Relaxed structures: NbMo3As6

One point defect at a time was put into NbMo3As6: As vacancy (site 4 of 6); Nb-on-As antisite (site 6 of 6); Mo vacancy (next to 6 As, 3 Mo and 2 Nb). The perfect cell has 30 atoms. Its lattice was held, and the atoms relaxed.

NbMo3As6 (Cm), relaxed in r2SCAN+D3(BJ)-ATM:
{"group": "Cm", "cell": {"a": 13.247, "b": 3.316, "c": 9.621, "beta": 124.04}, "sites": [["As", "2a", 0.0891, 0.5, 0.3138], ["As", "2a", 0.1051, 0, 0.6314], ["As", "2a", 0.1215, 0, 0.0442], ["As", "2a", 0.3749, 0.5, 0.9495], ["As", "2a", 0.3978, 0.5, 0.3747], ["As", "2a", 0.4135, 0, 0.6882], ["Mo", "2a", 0.1471, 0.5, 0.8645], ["Mo", "2a", 0.2511, 0, 0.3752], ["Mo", "2a", 0.2512, 0.5, 0.6268], ["Nb", "2a", 0.3487, 0, 0.1317]]}

A neutral As vacancy (site 4 of 6) in NbMo3As6 (Cm), 30-atom cell, relaxed in r2SCAN:
29
Lattice="6.6582 -4.9978 0.0203 -6.6582 -4.9978 -0.0203 -1.2157 -4.9978 -8.0064" pbc="T T T"
As -6.5 -9.996 -7.669
As 0.203 -11.607 -7.606
As 0.203 -8.384 -7.606
Nb -4.014 -9.996 -6.994
Nb 2.742 -8.321 -6.928
Nb -3.916 -6.672 -6.948
As 4.945 -8.257 -5.484
As -1.713 -6.736 -5.504
Mo 0.1 -11.645 -4.954
As 2.049 -9.996 -5.023
As -4.659 -8.324 -5.007
Mo 0.1 -8.346 -4.954
As 1.999 -6.67 -4.986
Mo 0.047 -4.998 -4.987
Mo -1.191 -9.996 -3.074
As -3.227 -8.353 -2.985
Mo -1.291 -6.661 -2.993
As 3.431 -6.641 -2.965
As -3.273 -4.998 -2.957
Mo -1.291 -3.334 -2.993
As 0.545 -8.298 -2.463
As -6.113 -6.695 -2.483
As 0.546 -4.998 -2.512
Mo 2.692 -8.312 -1.062
Mo -3.966 -6.681 -1.082
Mo 2.723 -4.998 -1.108
As -1.425 -6.636 -0.416
As 5.219 -4.998 -0.442
As -1.425 -3.36 -0.416

A neutral As vacancy (site 4 of 6) in NbMo3As6 (Cm), 30-atom cell, relaxed in PBEsol:
29
Lattice="6.6344 -4.8726 0.0345 -6.6344 -4.8726 -0.0345 -1.2285 -4.8726 -7.9837" pbc="T T T"
As 0.153 -11.31 -7.564
As -6.516 -9.745 -7.639
As 0.153 -8.18 -7.564
Nb -4.016 -9.745 -6.964
Nb 2.702 -8.108 -6.901
Nb -3.932 -6.51 -6.935
As 4.874 -8.043 -5.463
As -1.761 -6.575 -5.497
As 2.032 -9.745 -4.999
As -4.659 -8.114 -4.996
As 1.975 -6.504 -4.961
Mo 0.025 -4.873 -4.976
Mo 0.076 -11.349 -4.942
Mo 0.076 -8.142 -4.942
Mo -1.192 -9.745 -3.062
As -3.223 -8.144 -2.989
Mo -1.286 -6.494 -2.988
As 3.411 -6.474 -2.955
As -3.265 -4.873 -2.958
Mo -1.286 -3.251 -2.988
As 0.571 -8.09 -2.45
As -6.064 -6.528 -2.485
As 0.573 -4.873 -2.502
Mo 2.697 -8.101 -1.055
Mo -3.938 -6.516 -1.089
Mo 2.72 -4.873 -1.101
As -1.388 -6.465 -0.434
As 5.226 -4.873 -0.441
As -1.388 -3.28 -0.434

A neutral As vacancy (site 4 of 6) in NbMo3As6 (Cm), 30-atom cell, relaxed in r2SCAN+D3(BJ)-ATM:
29
Lattice="6.6235 -4.9745 0.0222 -6.6235 -4.9745 -0.0222 -1.2118 -4.9745 -7.9769" pbc="T T T"
As 0.179 -11.55 -7.579
As -6.477 -9.949 -7.639
As 0.179 -8.348 -7.579
Nb -3.986 -9.949 -6.964
Nb 2.722 -8.283 -6.906
Nb -3.901 -6.641 -6.928
As 4.908 -8.217 -5.466
As -1.715 -6.706 -5.489
As 2.04 -9.949 -5.004
As -4.636 -8.284 -4.989
As 1.988 -6.639 -4.967
Mo 0.041 -4.975 -4.968
Mo 0.092 -11.584 -4.938
Mo 0.092 -8.314 -4.938
Mo -1.187 -9.949 -3.065
As -3.215 -8.313 -2.978
Mo -1.285 -6.631 -2.983
As 3.408 -6.611 -2.955
Mo -1.285 -3.318 -2.983
As -3.258 -4.975 -2.946
As 0.548 -8.26 -2.45
As -6.076 -6.663 -2.472
As 0.549 -4.975 -2.5
Mo 2.68 -8.273 -1.055
Mo -3.944 -6.651 -1.077
Mo 2.709 -4.975 -1.102
As -1.395 -6.604 -0.411
As 5.211 -4.975 -0.437
As -1.395 -3.345 -0.411

A neutral Nb-on-As antisite (site 6 of 6) in NbMo3As6 (Cm), 30-atom cell, relaxed in r2SCAN:
30
Lattice="6.6582 -4.9978 0.0203 -6.6582 -4.9978 -0.0203 -1.2157 -4.9978 -8.0064" pbc="T T T"
As 0.184 -11.642 -7.698
As -6.474 -10.015 -7.718
As 0.205 -8.33 -7.702
Nb -3.984 -9.923 -6.967
Nb 2.71 -8.33 -6.971
Nb -3.984 -6.737 -6.967
As 4.894 -8.33 -5.562
As -1.828 -9.832 -5.423
As -1.828 -6.827 -5.423
Mo -0.014 -11.615 -5.115
Mo -0.014 -5.045 -5.115
As 2.041 -10.067 -5.047
Mo 0.146 -8.33 -5.025
As 2.041 -6.592 -5.047
Nb -4.942 -8.33 -4.244
Mo -1.249 -3.332 -3.092
Mo -1.199 -10.093 -2.989
As 3.439 -6.675 -2.982
Mo -1.199 -6.566 -2.989
As -3.219 -4.987 -3.002
As -2.943 -8.33 -2.817
As 0.578 -8.33 -2.539
As -6.076 -6.666 -2.524
As 0.582 -4.995 -2.504
Mo -3.928 -6.668 -1.164
Mo 2.704 -8.33 -1.096
Mo 2.73 -4.993 -1.143
As -1.42 -3.332 -0.465
As -1.423 -6.611 -0.393
As 5.235 -5.051 -0.372

A neutral Nb-on-As antisite (site 6 of 6) in NbMo3As6 (Cm), 30-atom cell, relaxed in PBEsol:
30
Lattice="6.6344 -4.8726 0.0345 -6.6344 -4.8726 -0.0345 -1.2285 -4.8726 -7.9837" pbc="T T T"
As 0.108 -11.347 -7.654
As -6.526 -9.768 -7.688
As 0.152 -8.121 -7.637
Nb -4.013 -9.678 -6.957
Nb -4.013 -6.564 -6.957
Nb 2.681 -8.121 -6.921
As 4.834 -8.121 -5.522
As -1.888 -9.577 -5.419
As -1.888 -6.665 -5.419
Mo -0.044 -11.295 -5.095
Mo -0.044 -4.947 -5.095
As 2.029 -9.817 -4.996
Mo 0.121 -8.121 -5.005
As 2.029 -6.425 -4.996
Nb -4.873 -8.121 -4.475
Mo -1.212 -3.248 -3.08
Mo -1.198 -9.796 -2.983
Mo -1.198 -6.446 -2.983
As -3.195 -4.865 -2.98
As 3.439 -6.504 -2.946
As -3.036 -8.121 -2.824
As 0.615 -8.121 -2.517
As -6.008 -6.501 -2.547
As 0.626 -4.868 -2.513
Mo 2.702 -8.121 -1.083
Mo -3.891 -6.49 -1.114
Mo 2.743 -4.879 -1.079
As -1.379 -3.248 -0.485
As -1.368 -6.46 -0.409
As 5.266 -4.91 -0.375

A neutral Nb-on-As antisite (site 6 of 6) in NbMo3As6 (Cm), 30-atom cell, relaxed in r2SCAN+D3(BJ)-ATM:
30
Lattice="6.6235 -4.9745 0.0222 -6.6235 -4.9745 -0.0222 -1.2118 -4.9745 -7.9769" pbc="T T T"
As 0.158 -11.587 -7.671
As -6.466 -9.969 -7.694
As 0.183 -8.291 -7.67
Nb -3.973 -9.877 -6.945
Nb 2.693 -8.291 -6.945
Nb -3.973 -6.705 -6.945
As 4.861 -8.291 -5.541
As -1.832 -9.784 -5.409
As -1.832 -6.797 -5.409
Mo -0.017 -11.556 -5.097
Mo -0.017 -5.026 -5.097
As 2.032 -10.019 -5.023
Mo 0.141 -8.291 -5.007
As 2.032 -6.563 -5.023
Nb -4.903 -8.291 -4.26
Mo -1.24 -3.316 -3.08
Mo -1.192 -10.039 -2.979
As 3.421 -6.644 -2.967
Mo -1.192 -6.543 -2.979
As -3.203 -4.964 -2.989
As -2.936 -8.291 -2.801
As 0.583 -8.291 -2.525
As -6.037 -6.637 -2.517
As 0.586 -4.971 -2.495
Mo -3.907 -6.634 -1.152
Mo 2.69 -8.291 -1.089
Mo 2.717 -4.973 -1.129
As -1.393 -3.316 -0.46
As -1.393 -6.581 -0.388
As 5.23 -5.026 -0.366

A neutral Mo vacancy (next to 6 As, 3 Mo and 2 Nb) in NbMo3As6 (Cm), 30-atom cell, relaxed in r2SCAN:
29
Lattice="6.6582 -4.9978 0.0203 -6.6582 -4.9978 -0.0203 -1.2157 -4.9978 -8.0064" pbc="T T T"
As 0.252 -11.657 -7.651
As -6.616 -9.996 -7.698
As 0.252 -8.334 -7.651
Nb -3.947 -6.712 -6.965
Nb -3.994 -9.996 -6.943
Nb 2.712 -8.281 -6.944
As -1.749 -9.996 -5.506
As 4.95 -8.308 -5.494
As -1.709 -6.685 -5.515
As 2.061 -9.996 -5.071
Mo 0.092 -11.637 -5.002
Mo 0.092 -8.354 -5.002
As -4.589 -8.309 -4.968
Mo 0.072 -4.998 -5.011
As 2.07 -6.684 -4.948
Mo -1.294 -9.996 -3.006
Mo -1.278 -6.657 -3.005
As -3.255 -4.998 -3.006
Mo -1.278 -3.338 -3.005
As -3.27 -8.375 -2.837
As 3.388 -6.618 -2.817
As 0.53 -8.332 -2.501
As -6.128 -6.662 -2.521
As 0.535 -4.998 -2.505
Mo 2.675 -8.396 -1.085
Mo -3.984 -6.598 -1.105
As -1.453 -6.639 -0.442
As 5.366 -4.998 -0.371
As -1.453 -3.356 -0.442

A neutral Mo vacancy (next to 6 As, 3 Mo and 2 Nb) in NbMo3As6 (Cm), 30-atom cell, relaxed in PBEsol:
29
Lattice="6.6344 -4.8726 0.0345 -6.6344 -4.8726 -0.0345 -1.2285 -4.8726 -7.9837" pbc="T T T"
As -6.614 -9.745 -7.671
As 0.197 -11.277 -7.636
As 0.197 -8.214 -7.636
Nb -3.962 -6.541 -6.953
Nb -4 -9.745 -6.921
Nb 2.672 -8.077 -6.919
As -1.784 -9.745 -5.5
As 4.879 -8.095 -5.485
As -1.755 -6.522 -5.519
Mo 0.079 -11.351 -4.988
As 2.044 -9.745 -5.029
As -4.586 -8.106 -4.951
Mo 0.079 -8.139 -4.988
Mo 0.045 -4.873 -5.006
As 2.048 -6.511 -4.917
Mo -1.269 -9.745 -3.009
Mo -1.273 -6.493 -3.002
As -3.244 -4.873 -2.995
Mo -1.273 -3.252 -3.002
As -3.266 -8.195 -2.817
As 3.368 -6.423 -2.782
As 0.562 -8.12 -2.478
As -6.073 -6.498 -2.513
As 0.577 -4.873 -2.505
Mo 2.678 -8.168 -1.07
Mo -3.956 -6.45 -1.104
As -1.415 -6.469 -0.454
As -1.415 -3.276 -0.454
As 5.335 -4.873 -0.381

A neutral Mo vacancy (next to 6 As, 3 Mo and 2 Nb) in NbMo3As6 (Cm), 30-atom cell, relaxed in r2SCAN+D3(BJ)-ATM:
29
Lattice="6.6235 -4.9745 0.0222 -6.6235 -4.9745 -0.0222 -1.2118 -4.9745 -7.9769" pbc="T T T"
As -6.593 -9.949 -7.671
As 0.228 -11.587 -7.628
As 0.228 -8.311 -7.628
Nb -3.974 -9.949 -6.92
Nb 2.69 -8.243 -6.924
Nb -3.933 -6.681 -6.946
As -1.747 -9.949 -5.492
As 4.912 -8.27 -5.478
As -1.711 -6.653 -5.501
Mo 0.088 -11.585 -4.984
As 2.05 -9.949 -5.049
Mo 0.088 -8.314 -4.984
Mo 0.068 -4.975 -4.995
As -4.562 -8.271 -4.949
As 2.061 -6.653 -4.927
Mo -1.285 -9.949 -2.995
Mo -1.27 -6.626 -2.994
As -3.24 -4.975 -2.994
Mo -1.27 -3.324 -2.994
As -3.259 -8.343 -2.82
As 3.365 -6.58 -2.798
As 0.533 -8.291 -2.486
As -6.09 -6.632 -2.508
As 0.546 -4.975 -2.492
Mo 2.663 -8.351 -1.077
Mo -3.961 -6.573 -1.099
As -1.422 -6.607 -0.437
As 5.343 -4.975 -0.371
As -1.422 -3.342 -0.437
